Relaxed structures: HfSnMoS6

In a sheet of HfSnMoS6, one Sn atom in 4 was replaced by Ga, In or Sb. All runs used one cell of 36 atoms, in which the atoms and the in-plane lattice relaxed.

Ga substituting for Sn in a sheet of HfSnMoS6, 1 in 4, spin-polarized, relaxed in PBEsol (GPAW):
36
Lattice="12.4104 0.0865 0 -6.1303 10.6462 0 0 0 15.9389" pbc="T T F"
S 10.233 3.636 6.303
S 7.406 5.371 6.415
S 1.32 5.457 6.371
S 4.178 6.94 6.528
S -5.209 9.067 6.537
S 10.531 0.127 6.63
S 7.215 1.599 6.619
S 0.963 1.781 6.646
S -2.019 7.044 6.565
S 0.932 9.027 6.624
S 4.294 0.125 6.695
S 4.083 3.64 6.663
Ga -0.064 3.799 7.25
Mo -3.073 5.356 7.79
Hf 6.355 7.207 7.781
Hf 9.296 1.94 7.904
Sn 3.154 8.823 7.858
Sn 6.312 3.567 7.99
Hf 0.151 6.998 7.96
Sn -3.125 8.942 7.967
Hf 3.026 1.789 8.072
Mo 12.215 0.278 8.237
Mo 3.133 5.181 8.155
Mo 0.056 10.629 8.329
S -0.943 5.02 9.096
S 5.115 5.448 9.331
S 8.384 7.024 9.324
S 5.315 9.007 9.344
S 8.248 0.07 9.387
S 2.051 3.715 9.444
S 8.463 3.73 9.403
S 2.142 7.061 9.44
S -0.895 8.872 9.442
S 1.938 0.076 9.518
S 5.194 1.753 9.499
S 11.358 1.846 9.513

In substituting for Sn in a sheet of HfSnMoS6, 1 in 4, spin-polarized, relaxed in PBEsol (GPAW):
36
Lattice="12.4435 0 0 -6.2218 10.7764 0 0 0 15.9389" pbc="T T F"
S 1.012 1.664 6.522
S 10.268 3.68 6.522
S 1.164 5.432 6.522
S 10.487 0.035 6.552
S 4.267 0.064 6.556
S 7.255 1.661 6.556
S 4.059 3.676 6.552
S 7.377 5.421 6.56
S -2.103 7.065 6.552
S 4.117 7.065 6.56
S 0.922 9.051 6.556
S 7.171 9.067 6.56
Mo 6.222 0 7.969
Hf 3.046 1.833 7.969
Hf 9.397 1.833 7.969
Sn 6.222 3.549 7.969
In 0 3.592 7.969
Mo 3.119 5.393 7.969
Mo 9.324 5.393 7.969
Hf 0 7.11 7.969
Hf 6.222 7.184 7.969
Sn -3.074 9.002 7.969
Sn 3.074 9.002 7.969
Mo 6.222 10.767 7.969
S 1.957 0.035 9.387
S 8.177 0.064 9.382
S 5.188 1.661 9.382
S 11.432 1.664 9.417
S 2.176 3.68 9.417
S 8.384 3.676 9.387
S -1.164 5.432 9.417
S 5.066 5.421 9.379
S 2.103 7.065 9.387
S 8.327 7.065 9.379
S -0.922 9.051 9.382
S 5.272 9.067 9.379

Sb substituting for Sn in a sheet of HfSnMoS6, 1 in 4, spin-polarized, relaxed in PBEsol (GPAW):
36
Lattice="12.4707 0 0 -6.2353 10.7999 0 0 0 15.9389" pbc="T T F"
S 4.276 0.041 6.55
S 7.25 1.677 6.55
S 0.945 9.083 6.55
S 10.513 0.036 6.556
S 1.008 1.689 6.556
S 4.065 3.687 6.556
S 10.311 3.682 6.556
S 1.151 5.429 6.556
S 7.391 5.438 6.55
S -2.107 7.077 6.556
S 4.132 7.08 6.55
S 7.183 9.082 6.55
Mo 6.235 0 7.969
Hf 3.123 1.797 7.969
Hf 9.348 1.797 7.969
Sb 0 3.6 7.969
Sn 6.235 3.592 7.969
Mo 3.141 5.413 7.969
Mo 9.33 5.413 7.969
Hf 0 7.206 7.969
Hf 6.235 7.2 7.969
Sn -3.111 9.004 7.969
Sn 3.111 9.004 7.969
Mo 6.235 10.773 7.969
S 1.957 0.036 9.383
S 8.195 0.041 9.389
S 5.22 1.677 9.389
S 11.462 1.689 9.383
S 2.159 3.682 9.383
S 8.406 3.687 9.383
S -1.151 5.429 9.383
S 5.08 5.438 9.389
S 2.107 7.077 9.383
S 8.339 7.08 9.389
S -0.945 9.083 9.389
S 5.288 9.082 9.389
